Relaxed structures from a DFT study of C on Mg's site in MgO (Fm-3m)

They can include metastable forms and reference structures, such as a clean host or a free molecule. Learned potentials proposed many of the starting structures, and made any amorphous part.

A periodic cell (CMg79O80, charge +1, atomic moments summing to 0.7 μB), relaxed in r2SCAN:
160
Lattice="-4.204 8.408 8.408 -8.408 8.408 -4.204 -4.204 -8.408 8.408" pbc="T T T"
O -8.517 8.518 -2.443
Mg -8.409 6.244 -2.183
O -4.197 4.199 -2.087
O -6.329 6.328 -2.112
O -4.203 2.08 0.007
Mg -2.192 2.195 0.005
Mg -8.415 4.199 -0.006
O -6.315 4.21 -0.007
Mg -4.231 4.229 -0.005
Mg -10.506 6.29 0.002
Mg -6.321 6.316 -0.026
O -8.421 6.35 -0.048
O -10.489 8.411 -0.002
Mg -8.413 8.409 0.121
C -0.416 0.416 0.416
O -4.2 0.004 2.079
O -10.536 2.095 2.127
Mg -8.411 2.09 2.103
O -6.304 2.104 2.098
Mg -4.224 2.12 2.116
O -2.107 2.11 2.109
Mg -10.517 4.182 2.11
O -8.418 4.208 2.099
Mg -6.313 4.21 2.1
O -4.206 4.203 2.087
O -10.509 6.299 2.109
Mg -8.409 6.295 2.115
O -6.32 6.311 2.081
Mg -10.515 8.409 2.126
O -8.413 8.406 2.123
Mg -6.303 8.406 2.103
O -10.503 10.503 2.105
Mg -8.409 10.523 2.123
Mg -10.517 12.623 2.116
Mg -2.192 0.003 2.192
O -2.106 -4.205 4.207
Mg -6.302 -2.113 4.201
O -4.193 -2.105 4.204
O -10.352 0.001 4.206
Mg -8.367 -0.017 4.19
O -6.289 -0.004 4.201
Mg -4.221 -0.001 4.224
Mg -10.45 2.023 4.205
O -8.381 2.118 4.206
Mg -6.302 2.11 4.206
O -4.2 2.094 4.197
Mg -2.117 2.121 4.227
O -10.552 4.163 4.212
Mg -8.4 4.199 4.207
O -6.304 4.212 4.201
Mg -4.205 4.219 4.214
Mg -12.611 4.331 4.207
O -12.603 6.332 4.206
Mg -10.494 6.316 4.213
O -8.407 6.3 4.215
Mg -6.291 6.304 4.201
O -4.206 6.291 4.176
Mg -12.609 8.417 4.209
O -10.494 8.407 4.218
Mg -8.395 8.406 4.214
O -6.318 8.407 4.179
O -12.604 10.497 4.204
Mg -10.499 10.509 4.21
O -8.394 10.504 4.215
Mg -12.596 12.567 4.19
O -10.49 12.589 4.209
Mg -10.452 0 6.224
Mg -6.222 8.408 6.25
Mg -6.3 -4.204 6.296
Mg -8.403 -2.102 6.29
O -6.288 -2.11 6.309
Mg -4.198 -2.093 6.3
O -8.38 0 6.315
Mg -6.299 0 6.311
O -4.193 -0.001 6.306
O -10.538 2.095 6.294
Mg -8.387 2.102 6.304
O -6.297 2.098 6.303
Mg -4.202 2.103 6.306
O -12.614 4.205 6.283
Mg -10.494 4.207 6.301
O -8.405 4.208 6.308
Mg -6.288 4.202 6.305
O -4.201 4.183 6.289
Mg -12.615 6.329 6.321
O -10.501 6.307 6.31
Mg -8.384 6.311 6.316
O -6.297 6.329 6.331
O -12.607 8.409 6.305
Mg -10.52 8.409 6.304
Mg -12.616 10.502 6.311
O -10.502 10.5 6.316
Mg -8.407 10.508 6.299
O -12.617 12.583 6.321
Mg -10.512 12.608 6.292
O -4.207 -4.249 6.353
Mg -12.614 2.195 6.395
Mg -4.192 6.357 6.359
O -8.357 8.413 6.355
O -6.282 -4.204 8.414
O -8.416 -2.099 8.397
Mg -6.316 -2.08 8.405
O -10.562 0.006 8.354
Mg -8.408 0 8.393
O -6.301 0 8.407
O -12.618 2.08 8.403
Mg -10.5 2.099 8.403
O -8.418 2.096 8.398
Mg -6.306 2.094 8.405
O -14.705 4.203 8.406
Mg -12.615 4.228 8.434
O -10.51 4.205 8.398
Mg -8.399 4.201 8.403
O -6.32 4.176 8.408
O -4.204 6.145 8.409
Mg -6.224 6.245 8.409
O -12.612 6.3 8.406
Mg -10.522 6.3 8.41
O -8.361 6.35 8.412
Mg -12.63 8.407 8.419
O -10.53 8.407 8.405
Mg -8.53 8.409 8.409
O -12.621 10.511 8.416
Mg -10.536 10.521 8.409
O -4.313 -6.647 8.517
O -5.964 8.517 8.517
Mg -6.322 -4.179 10.527
Mg -8.416 -2.103 10.501
O -6.306 -2.102 10.499
O -8.419 -0.003 10.483
Mg -6.302 0.001 10.504
O -10.517 2.098 10.495
Mg -8.408 2.103 10.498
O -6.311 2.096 10.504
O -12.606 4.2 10.508
Mg -10.508 4.203 10.509
O -8.405 4.21 10.499
Mg -6.306 4.183 10.507
O -14.712 6.303 10.509
Mg -12.621 6.314 10.522
O -10.498 6.304 10.502
Mg -8.405 6.293 10.504
O -6.296 6.334 10.502
O -12.596 8.408 10.497
Mg -10.528 8.406 10.514
Mg -14.767 8.396 10.564
Mg -6.318 -2.09 12.621
Mg -8.393 -0.016 12.568
O -6.295 -0.001 12.59
Mg -10.505 2.1 12.598
O -8.411 2.114 12.582
Mg -6.308 2.086 12.608
Mg -12.616 4.212 12.614
O -10.498 4.194 12.615
Mg -8.404 4.192 12.608
O -12.586 6.286 12.616
Mg -14.766 6.357 12.602
O -8.408 0 14.555
Mg -8.408 2.021 14.656
O -10.498 2.092 14.747

A periodic cell (CMg38O39), relaxed in r2SCAN:
78
Lattice="-6.306 4.204 6.306 -6.306 -6.306 4.204 6.306 4.204 6.306" pbc="T T T"
O -0.015 -0.188 1.818
O -2.131 -2.12 2.108
Mg -2.214 -0.026 2.062
O -0.015 2.05 4.141
Mg -4.285 -4.278 4.208
O -4.215 -2.072 4.215
Mg -2.152 -2.115 4.205
Mg -4.223 0.014 4.218
O -2.087 -0.008 4.167
O -4.227 2.097 4.23
Mg -2.104 2.092 4.186
Mg 2.075 2.093 4.188
Mg -0.013 -0.004 4.301
Mg -6.321 -4.174 6.213
O -4.232 -4.249 6.3
O -6.322 -2.098 6.317
Mg -4.212 -2.12 6.302
O -2.146 -2.107 6.285
Mg -6.321 -0.095 6.323
O -4.241 0.038 6.317
Mg -2.102 -0.024 6.329
O -0.015 -0.004 6.309
Mg -4.113 2.134 6.323
O -2.07 2.066 6.303
Mg -0.012 2.071 6.332
O 2.044 2.066 6.306
O -4.023 4.167 6.33
O -0.016 4.187 6.28
O 3.993 4.165 6.331
O -6.322 2.383 6.495
C -6.321 3.781 6.709
O -8.402 -2.122 8.384
Mg -6.321 -2.131 8.387
O -4.241 -2.12 8.385
Mg -8.451 -0.027 8.42
O -6.321 -0.008 8.395
Mg -4.191 -0.026 8.42
O -2.114 -0.02 8.421
O -4.207 2.085 8.415
Mg -2.079 2.079 8.434
O -0.016 2.124 8.41
Mg 2.048 2.075 8.435
Mg -4.12 4.179 8.367
O -2.073 4.202 8.432
Mg -0.013 4.207 8.417
O 2.045 4.201 8.434
Mg -2.057 -2.116 8.469
Mg -0.017 -0.096 8.493
Mg -6.322 1.988 8.521
Mg -8.362 -2.106 10.496
Mg -4.281 -2.107 10.499
Mg -2.052 -0.075 10.511
O -8.403 0.005 10.503
Mg -6.321 -0.02 10.519
O -4.239 0.006 10.504
O -0.015 0.183 10.517
O -6.319 2.12 10.507
Mg -4.182 2.091 10.512
O -2.121 2.13 10.52
Mg -0.015 2.137 10.505
O -4.245 4.197 10.473
Mg -2.108 4.218 10.523
O -2.107 6.303 10.534
Mg -0.014 6.381 10.457
O -0.012 4.266 10.571
Mg -8.422 0.004 12.597
O -6.321 -0.02 12.58
Mg -4.221 0.003 12.599
O -2.105 -0.045 12.604
Mg -6.322 2.096 12.575
O -4.192 2.095 12.592
Mg -2.125 2.084 12.607
Mg -4.234 4.18 12.637
O -2.095 4.24 12.623
Mg -2.221 6.336 12.627
O -6.322 2.078 14.52
O -4.225 4.179 14.729
Mg -4.281 2.085 14.774

A periodic cell (CMg38O39, charge -2, atomic moments summing to 1.2 μB), relaxed in r2SCAN:
78
Lattice="-6.306 4.204 6.306 -6.306 -6.306 4.204 6.306 4.204 6.306" pbc="T T T"
Mg -2.045 0.001 2.027
O -2.115 -2.107 2.097
O -0.019 0.048 2.346
Mg -4.273 -4.272 4.208
O -4.213 -2.115 4.208
Mg -2.134 -2.101 4.202
Mg -4.226 -0.009 4.223
O -2.147 -0.006 4.238
O -4.235 2.092 4.226
Mg -2.118 2.087 4.209
Mg 2.076 2.087 4.21
Mg -0.021 0.024 4.267
O -0.021 2.12 4.254
Mg -6.327 -4.271 6.253
O -4.214 -4.218 6.316
O -6.328 -2.161 6.321
Mg -4.198 -2.147 6.318
O -2.134 -2.126 6.291
Mg -6.324 -0.197 6.321
O -4.199 -0.061 6.322
Mg -2.124 -0.029 6.331
O -0.019 0.011 6.294
O -6.285 1.651 6.328
O -2.107 2.075 6.322
Mg -0.022 2.075 6.335
O 2.064 2.077 6.323
Mg -4.19 2.159 6.317
C -6.356 3.054 6.31
Mg -2.059 4.212 6.317
O -0.023 4.19 6.329
Mg -4.301 4.205 8.338
O -8.406 -2.124 8.399
Mg -6.328 -2.142 8.421
O -4.25 -2.125 8.399
O -6.328 -0.051 8.438
Mg -8.422 -0.019 8.413
Mg -4.232 -0.02 8.412
O -2.133 -0.002 8.417
O -4.232 2.099 8.404
Mg -2.119 2.096 8.424
O -0.021 2.094 8.405
Mg 2.078 2.096 8.424
Mg -6.326 2.173 8.445
O -2.098 4.196 8.442
Mg -0.022 4.191 8.442
O 2.053 4.195 8.443
Mg -2.04 -2.108 8.504
Mg -0.022 -0.069 8.462
O -10.287 -2.067 10.52
Mg -4.296 -2.092 10.521
O -2.381 -2.054 10.52
Mg -2.079 -0.064 10.513
O -8.395 0.024 10.512
Mg -6.329 0.005 10.509
O -4.264 0.028 10.512
O -0.022 0.112 10.507
O -6.327 2.095 10.525
Mg -4.214 2.104 10.508
O -2.134 2.092 10.514
Mg -0.02 2.083 10.5
O -4.201 4.199 10.546
Mg -2.122 4.197 10.529
O -0.022 4.154 10.513
O -2.113 6.296 10.531
Mg -0.021 6.371 10.492
Mg -8.43 -0.013 12.613
O -6.327 -0.03 12.606
Mg -4.222 -0.013 12.613
O -2.133 -0.013 12.622
Mg -6.327 2.098 12.563
O -4.212 2.081 12.597
Mg -2.15 2.059 12.624
Mg -4.221 4.178 12.638
O -2.137 4.156 12.628
Mg -2.159 6.374 12.623
O -6.324 2.141 14.483
O -4.216 4.2 14.723
Mg -4.305 2.095 14.806

A periodic cell (CMg38O39, charge +2), relaxed in HSE06:
78
Lattice="-6.306 4.204 6.306 -6.306 -6.306 4.204 6.306 4.204 6.306" pbc="T T T"
O -0.09 0.091 1.66
O -2.093 -2.076 2.083
Mg -2.254 -0.032 2.234
Mg -4.094 -4.281 4.2
O -4.24 -2.149 4.189
Mg -2.093 -2.121 4.191
Mg -4.228 0.024 4.237
O -2.075 -0.002 4.19
O -4.192 2.095 4.191
Mg -2.121 2.116 4.23
O 0.011 2.071 4.201
Mg 2.142 2.102 4.216
Mg 0.009 0.003 4.339
O -4.227 -4.216 6.288
O -6.294 -2.116 6.262
Mg -4.172 -2.11 6.281
O -2.101 -2.106 6.259
Mg -6.287 -0.027 6.296
O -4.183 -0.032 6.302
Mg -2.12 0.005 6.3
O 0.016 0.008 6.304
O -6.307 1.958 6.311
O -2.081 2.07 6.311
Mg -0.007 2.084 6.328
O 2.149 2.129 6.312
Mg -4.257 2.158 6.301
O -4.054 4.203 6.305
Mg -2.067 4.177 6.284
O -0.02 4.172 6.303
Mg 1.951 4.185 6.295
Mg -6.27 -4.07 6.444
Mg -2.026 -2.107 8.301
Mg 0.004 -0.086 8.322
Mg -6.304 1.999 8.328
Mg -4.094 4.208 8.329
O -8.384 -2.125 8.375
Mg -6.313 -2.093 8.418
O -4.158 -2.116 8.441
Mg -8.408 -0.044 8.401
O -6.298 -0.045 8.408
Mg -4.203 -0.019 8.375
O -2.09 -0.023 8.444
O 0.005 2.039 8.448
O -4.218 2.122 8.401
Mg -2.087 2.102 8.379
Mg 2.089 2.061 8.408
O -2.064 4.207 8.422
Mg -0.008 4.232 8.413
O 2.095 4.196 8.372
O -6.303 2.155 10.431
O -4.236 4.22 10.45
O -8.371 0.011 10.491
Mg -6.314 0.004 10.493
O -4.21 -0.038 10.494
Mg -2.253 0.142 10.477
Mg -4.232 2.146 10.473
O -2.067 2.101 10.495
Mg 0.011 2.253 10.487
Mg -2.094 4.221 10.498
O 0.009 4.229 10.491
O -2.094 6.334 10.532
O -1.661 -2.018 10.597
O -0.088 -0.446 10.596
Mg 0.011 6.369 10.568
C -0.554 -1.553 11.06
Mg -8.367 -0.001 12.601
O -6.297 -0.004 12.569
Mg -4.234 0.02 12.62
O -2.069 -0.04 12.568
Mg -6.282 2.074 12.573
O -4.189 2.095 12.556
Mg -2.126 2.108 12.615
Mg -4.185 4.182 12.618
O -2.117 4.172 12.601
Mg -2.029 6.205 12.614
O -6.305 2.099 14.564
O -4.22 4.187 14.737
Mg -4.258 2.088 14.766

A periodic cell (CMg38O39, charge +1, net moment 1 μB), relaxed in HSE06:
78
Lattice="-6.306 4.204 6.306 -6.306 -6.306 4.204 6.306 4.204 6.306" pbc="T T T"
O -0.107 0.104 1.747
O -2.098 -2.083 2.086
Mg -2.198 0.002 2.185
Mg -4.141 -4.288 4.2
O -4.241 -2.149 4.191
Mg -2.1 -2.118 4.186
Mg -4.22 0.018 4.225
O -2.082 -0.002 4.186
O -4.202 2.097 4.198
Mg -2.126 2.12 4.225
O 0.009 2.078 4.194
Mg 2.133 2.1 4.206
Mg 0.002 0.007 4.31
O -4.219 -4.214 6.293
O -6.297 -2.122 6.271
Mg -4.176 -2.116 6.289
O -2.104 -2.106 6.264
Mg -6.291 -0.035 6.297
O -4.183 -0.036 6.3
Mg -2.115 0.001 6.304
O 0.013 0.013 6.299
O -6.303 1.936 6.307
O -2.077 2.072 6.309
Mg -0.001 2.083 6.324
O 2.147 2.131 6.31
Mg -4.258 2.158 6.299
O -4.036 4.201 6.304
Mg -2.063 4.184 6.29
O -0.008 4.175 6.303
Mg 1.985 4.195 6.302
Mg -6.305 -4.121 6.39
Mg -2.017 -2.105 8.347
Mg -6.306 2.045 8.321
Mg -4.14 4.206 8.323
O -8.382 -2.114 8.384
Mg -6.307 -2.102 8.408
O -4.157 -2.116 8.442
Mg 0.003 -0.09 8.362
Mg -8.407 -0.03 8.403
O -6.295 -0.04 8.41
Mg -4.197 -0.014 8.38
O -2.092 -0.017 8.436
O 0.006 2.046 8.444
O -4.215 2.114 8.4
Mg -2.093 2.098 8.384
Mg 2.098 2.068 8.409
O -2.07 4.203 8.422
Mg -0.004 4.225 8.415
O 2.104 4.196 8.38
O -6.303 2.152 10.436
O -8.376 0.012 10.495
Mg -6.31 0.006 10.489
O -4.201 -0.029 10.496
Mg -2.196 0.089 10.51
Mg -4.219 2.13 10.475
O -2.075 2.096 10.498
Mg 0.004 2.218 10.495
O -4.237 4.216 10.453
Mg -2.097 4.22 10.499
O 0.008 4.212 10.489
O -2.096 6.328 10.525
O -1.751 -2 10.614
O -0.107 -0.356 10.613
Mg 0.008 6.368 10.569
C -0.42 -1.686 10.927
Mg -8.375 -0.001 12.601
O -6.296 -0.007 12.568
Mg -4.228 0.023 12.623
O -2.108 -0.001 12.61
Mg -6.29 2.083 12.567
O -4.196 2.103 12.56
Mg -2.13 2.107 12.621
Mg -4.191 4.189 12.617
O -2.12 4.178 12.6
Mg -2.02 6.249 12.612
O -6.302 2.097 14.545
O -4.217 4.192 14.73
Mg -4.261 2.093 14.771

A periodic cell (CMg38O39), relaxed in HSE06:
78
Lattice="-6.306 4.204 6.306 -6.306 -6.306 4.204 6.306 4.204 6.306" pbc="T T T"
C -0.006 -0.014 0.471
O -0.004 -0.01 1.696
O -2.089 -2.085 2.091
Mg -2.268 0 2.071
O -2.063 0.005 4.142
O 0.002 2.064 4.141
Mg -4.227 -4.234 4.202
O -4.188 -2.085 4.196
Mg -2.108 -2.101 4.18
Mg -4.222 0.011 4.217
O -4.202 2.102 4.206
Mg -2.107 2.104 4.193
Mg 2.11 2.103 4.193
Mg 0.001 0.008 4.325
O -4.217 -4.226 6.295
Mg -6.305 -4.048 6.271
O -6.305 -2.067 6.313
Mg -4.173 -2.09 6.297
O -2.107 -2.098 6.27
Mg -6.305 -0.031 6.294
O -4.177 -0.003 6.305
Mg -2.099 -0.007 6.321
O 0.002 0.009 6.307
O -6.305 1.975 6.345
Mg -4.22 2.128 6.305
O -2.08 2.079 6.298
Mg 0.001 2.09 6.328
O 2.084 2.079 6.3
O -4.065 4.199 6.34
O 0 4.183 6.288
O 4.071 4.199 6.341
O -8.401 -2.118 8.386
Mg -6.305 -2.104 8.401
O -4.208 -2.119 8.387
Mg -8.428 -0.029 8.406
O -6.304 -0.042 8.42
Mg -4.181 -0.029 8.405
O -2.098 -0.011 8.421
Mg -6.306 1.942 8.378
O -4.217 2.119 8.397
Mg -2.073 2.08 8.406
O 0.001 2.099 8.402
Mg 2.075 2.079 8.409
Mg -4.034 4.204 8.377
O -2.051 4.207 8.42
Mg 0.002 4.214 8.417
O 2.056 4.207 8.419
Mg -2.033 -2.11 8.457
Mg 0.001 -0.078 8.47
O -6.304 2.151 10.443
O -4.242 4.21 10.449
Mg -8.367 -2.109 10.487
Mg -4.244 -2.109 10.487
O -8.39 0.013 10.498
Mg -6.305 -0.015 10.508
O -4.22 0.012 10.498
Mg -2.077 -0.029 10.509
O 0 0.133 10.548
Mg -4.195 2.105 10.487
O -2.115 2.119 10.501
Mg 0.002 2.142 10.489
Mg -2.083 4.214 10.522
O 0.001 4.215 10.511
O -2.101 6.306 10.511
Mg 0.002 6.373 10.561
Mg -8.38 0.024 12.603
O -6.305 -0.004 12.577
Mg -4.229 0.025 12.605
O -2.087 -0.021 12.602
Mg -6.305 2.095 12.586
O -4.197 2.107 12.576
Mg -2.13 2.114 12.603
Mg -4.204 4.196 12.628
O -2.126 4.201 12.611
Mg -2.083 6.33 12.611
O -6.305 2.095 14.547
O -4.205 4.194 14.727
Mg -4.271 2.094 14.766

A periodic cell (CMg38O39, charge -1, net moment 1 μB), relaxed in HSE06:
78
Lattice="-6.306 4.204 6.306 -6.306 -6.306 4.204 6.306 4.204 6.306" pbc="T T T"
Mg -2.084 -0.021 2.039
O -2.113 -2.115 2.092
O -0.02 -0.055 2.277
Mg -4.273 -4.288 4.209
O -4.218 -2.105 4.215
Mg -2.148 -2.11 4.222
Mg -4.214 -0.01 4.22
O -2.138 -0.016 4.23
O -4.231 2.087 4.23
Mg -2.099 2.077 4.199
O -0.02 2.087 4.218
Mg 2.059 2.079 4.2
Mg -0.023 -0.003 4.254
Mg -6.326 -4.298 6.239
O -4.226 -4.236 6.312
O -6.331 -2.119 6.313
Mg -4.226 -2.135 6.312
O -2.146 -2.128 6.31
Mg -6.325 -0.103 6.32
O -4.229 0.001 6.322
Mg -2.115 -0.038 6.329
O -0.019 -0.027 6.322
O -6.308 1.999 6.315
Mg -4.103 2.15 6.317
O -2.079 2.058 6.323
Mg -0.022 2.054 6.329
O 2.036 2.06 6.323
C -6.34 3.315 6.316
O -3.956 4.21 6.314
Mg -2.043 4.206 6.312
O -0.022 4.19 6.306
Mg -4.263 4.183 8.347
O -8.391 -2.123 8.388
Mg -6.326 -2.14 8.391
O -4.26 -2.122 8.387
Mg -8.435 -0.02 8.416
O -6.328 0.015 8.404
Mg -4.221 -0.02 8.417
O -2.126 -0.023 8.419
O -4.23 2.089 8.4
Mg -2.1 2.086 8.438
O -0.021 2.096 8.415
Mg 2.059 2.085 8.438
O -2.089 4.193 8.448
Mg -0.021 4.173 8.427
O 2.047 4.191 8.446
Mg -2.085 -2.126 8.487
Mg -0.024 -0.092 8.488
Mg -6.325 2.108 8.56
Mg -0.02 6.306 10.379
Mg -4.308 -2.097 10.515
O -2.4 -2.086 10.518
Mg -2.076 -0.081 10.513
O -8.394 0.019 10.507
Mg -6.329 -0.006 10.52
O -4.264 0.023 10.507
O -0.02 0.113 10.516
Mg -4.198 2.095 10.529
O -2.129 2.1 10.522
Mg -0.02 2.09 10.516
O -4.213 4.189 10.539
Mg -2.135 4.195 10.528
O -0.021 4.216 10.545
O -2.114 6.292 10.539
O -6.327 2.081 10.555
Mg -8.446 -0.017 12.601
O -6.327 -0.043 12.587
Mg -4.206 -0.019 12.6
O -2.121 -0.031 12.616
Mg -6.329 2.086 12.593
O -4.206 2.076 12.616
Mg -2.129 2.07 12.618
Mg -4.229 4.167 12.636
O -2.113 4.21 12.628
Mg -2.243 6.362 12.623
O -6.325 2.044 14.563
O -4.226 4.18 14.725
Mg -4.26 2.078 14.792

A periodic cell (CMg38O39, charge -2, net moment 2 μB), relaxed in HSE06:
78
Lattice="-6.306 4.204 6.306 -6.306 -6.306 4.204 6.306 4.204 6.306" pbc="T T T"
C -0.242 -0.215 1.445
Mg -2.254 -0.035 1.981
O -2.183 -2.18 2.076
O 0.41 0.372 2.465
Mg -2.111 -2.099 4.146
O -2.093 0.004 4.147
Mg -4.255 -4.264 4.194
O -4.194 -2.075 4.168
Mg -4.213 0.012 4.19
O -4.201 2.098 4.174
Mg -2.098 2.1 4.178
Mg 2.108 2.099 4.176
O -0.007 2.162 4.247
Mg 0.014 0.017 4.301
Mg -6.295 -4.094 6.221
O -6.3 1.847 6.216
O -4.117 -4.132 6.268
O -6.31 -2.087 6.282
Mg -4.166 -2.096 6.267
O -2.085 -2.08 6.254
Mg -6.307 -0.071 6.262
O -4.175 -0.022 6.281
Mg -2.105 0.004 6.29
O 0.001 0.002 6.296
O -2.087 2.08 6.289
Mg -0.003 2.094 6.305
O 2.07 2.082 6.289
Mg -4.286 2.172 6.289
O -4.239 -2.1 8.341
Mg -6.339 1.967 8.288
Mg -4.057 4.216 8.333
O -8.399 -2.111 8.365
Mg -6.311 -2.108 8.378
Mg -2.056 -2.109 8.431
Mg -8.439 -0.03 8.379
O -6.306 -0.045 8.399
Mg -4.185 -0.017 8.384
O -2.096 -0.006 8.385
O -4.197 2.098 8.381
Mg -2.087 2.079 8.389
O -0.003 2.109 8.365
Mg 2.073 2.064 8.379
O -2.055 4.207 8.402
Mg -0.005 4.215 8.397
O 2.05 4.208 8.392
Mg 0 -0.082 8.455
Mg -4.285 -2.108 10.446
O -2.368 -2.107 10.413
O -10.33 -2.098 10.493
Mg -8.37 -2.109 10.469
O -6.32 -2.093 10.494
Mg -2.031 -0.1 10.49
O -8.376 0.011 10.477
Mg -6.306 0.013 10.484
O -4.238 0.024 10.48
O 0.011 0.17 10.485
O -6.311 2.123 10.454
Mg -4.197 2.115 10.47
O -2.112 2.105 10.48
Mg -0.003 2.13 10.455
Mg -2.088 4.216 10.518
O 0 4.175 10.459
O -2.094 6.309 10.479
Mg -0.002 6.353 10.54
O -4.132 4.205 10.56
Mg -8.383 0.033 12.581
O -6.307 -0.002 12.571
Mg -4.221 0.019 12.578
O -2.112 -0.003 12.585
Mg -6.301 2.101 12.579
O -4.205 2.094 12.578
Mg -2.133 2.092 12.578
Mg -4.18 4.203 12.614
O -2.109 4.163 12.603
Mg -2.02 6.388 12.595
O -6.311 2.087 14.561
O -4.222 4.173 14.704
Mg -4.271 2.088 14.763

A periodic cell (CMg38O39, charge -3, net moment 1 μB), relaxed in HSE06:
78
Lattice="-6.306 4.204 6.306 -6.306 -6.306 4.204 6.306 4.204 6.306" pbc="T T T"
C -0.186 -0.17 1.932
Mg -2.208 -0.01 1.973
O -2.186 -2.18 2.053
O 0.725 0.711 2.558
Mg 2.026 2.021 4.039
O -4.2 -2.063 4.143
Mg -2.1 -2.093 4.14
Mg -4.256 -4.265 4.222
Mg -4.211 0.005 4.182
O -2.148 0.013 4.216
Mg -0.031 -0.025 4.202
O -4.219 2.094 4.182
Mg -2.116 2.102 4.188
O -0.083 2.206 4.3
Mg -6.466 -4.109 6.144
O -3.986 -4.014 6.202
O -6.318 1.879 6.221
O -6.331 -2.09 6.27
Mg -4.162 -2.081 6.256
O -2.061 -2.055 6.26
Mg -6.317 -0.059 6.264
O -4.197 -0.024 6.281
Mg -2.101 0.001 6.285
O -0.001 0.005 6.276
Mg -4.292 2.14 6.277
O -2.106 2.081 6.302
Mg -0.007 2.086 6.29
O 2.065 2.075 6.277
O -4.242 -2.104 8.341
Mg -6.319 2.009 8.279
Mg -4.074 4.062 8.254
O -8.416 -2.096 8.366
Mg -6.318 -2.108 8.37
Mg -2.066 -2.133 8.418
Mg -0.003 -0.091 8.446
Mg -8.438 -0.02 8.382
O -6.304 -0.038 8.388
Mg -4.19 -0.032 8.378
O -2.091 -0.029 8.381
O -4.128 2.023 8.377
Mg -2.07 2.054 8.387
O -0.001 2.104 8.356
Mg 2.079 2.072 8.372
O -2.059 4.183 8.387
Mg -0.002 4.207 8.387
O 2.058 4.209 8.385
Mg -4.268 -2.138 10.433
O -2.329 -2.12 10.416
O -10.334 -2.117 10.466
Mg -8.364 -2.106 10.46
O -6.313 -2.084 10.501
Mg -2.061 -0.102 10.471
O -8.36 0.008 10.453
Mg -6.302 0.009 10.477
O -4.23 0.004 10.474
O -0.007 0.16 10.459
O -6.298 2.069 10.518
Mg -4.196 2.097 10.479
O -2.1 2.091 10.475
Mg 0.001 2.127 10.45
Mg -2.096 4.205 10.505
O -0.004 4.175 10.456
O -2.096 6.291 10.474
Mg -0.013 6.353 10.541
O -4.093 4.13 10.61
Mg -8.361 0.034 12.568
O -6.302 -0.019 12.582
Mg -4.231 0.015 12.579
O -2.191 0.07 12.58
Mg -6.304 2.109 12.577
O -4.219 2.091 12.599
Mg -2.159 2.118 12.58
Mg -4.2 4.204 12.602
O -2.105 4.172 12.61
Mg -2.057 6.366 12.576
O -6.311 2.083 14.563
O -4.231 4.176 14.703
Mg -4.272 2.09 14.755

A periodic cell (CMg38O39, charge -4), relaxed in HSE06:
78
Lattice="-6.306 4.204 6.306 -6.306 -6.306 4.204 6.306 4.204 6.306" pbc="T T T"
O -2.068 -2.106 2.124
Mg -2.037 -0.006 2.096
O 0 -0.009 2.248
Mg -4.267 -4.311 4.219
O -4.233 -2.088 4.168
Mg -2.113 -2.138 4.182
O -2.076 -0.032 4.223
Mg 0.025 -0.015 4.213
O 0.012 2.15 4.18
Mg 2.095 2.073 4.227
Mg -4.146 -0.026 4.268
O -4.109 2.014 4.257
Mg -2.066 2.05 4.263
O -2.312 -2.28 6.08
O 0.169 0.186 6.113
Mg -6.303 -4.273 6.278
O -4.238 -4.259 6.318
O -6.296 -2.08 6.35
Mg -4.215 -2.143 6.301
Mg -4.223 2.125 6.338
O -2.051 2.07 6.344
Mg 0.027 2.094 6.324
O 2.135 2.123 6.336
Mg -2.047 4.177 6.334
O 0.015 4.173 6.319
Mg -6.28 -0.045 6.352
O -4.17 -0.045 6.354
O -6.274 1.892 6.386
O -3.989 4.165 6.371
Mg 2.068 4.205 6.357
O 4.008 4.206 6.426
Mg -1.957 -0.173 6.461
O -0.815 -1.332 7.57
O -8.375 -2.126 8.411
Mg -6.29 -2.123 8.414
O -4.207 -2.124 8.435
Mg -8.39 -0.011 8.424
Mg -4.207 0 8.445
O -4.229 2.129 8.435
Mg -2.102 2.118 8.439
O 0.014 2.116 8.422
Mg 2.118 2.11 8.422
Mg -6.287 2.159 8.377
Mg -4.257 4.191 8.368
O -2.056 4.195 8.448
O -6.292 -0.044 8.457
Mg 0.015 4.197 8.455
O 2.088 4.197 8.471
Mg -2.075 -2.19 8.649
Mg 0.067 -0.035 8.618
O -2.277 0.187 8.603
O -8.375 -0.052 10.477
Mg -6.304 -0.014 10.517
O -6.28 2.063 10.525
Mg -4.166 2.093 10.509
Mg 0.006 2.151 10.534
O -4.158 4.188 10.494
Mg -2.107 4.208 10.543
O 0.011 4.202 10.541
O -2.168 6.237 10.543
Mg -2.038 -0.059 10.553
O -4.247 -0.001 10.57
O 0.002 0.21 10.611
O -2.088 2.159 10.56
Mg 0.017 6.305 10.63
O -6.302 -0.086 12.565
Mg -8.419 -0.011 12.62
O -2.092 -0.011 12.648
Mg -6.163 1.965 12.598
O -4.117 2.083 12.561
Mg -2.086 2.087 12.63
Mg -4.187 4.213 12.634
Mg -2.001 6.371 12.649
Mg -4.188 -0.021 12.671
O -2.093 4.188 12.652
O -4.121 4.273 14.737
Mg -4.193 2.085 14.82
C -6.239 2.044 14.864
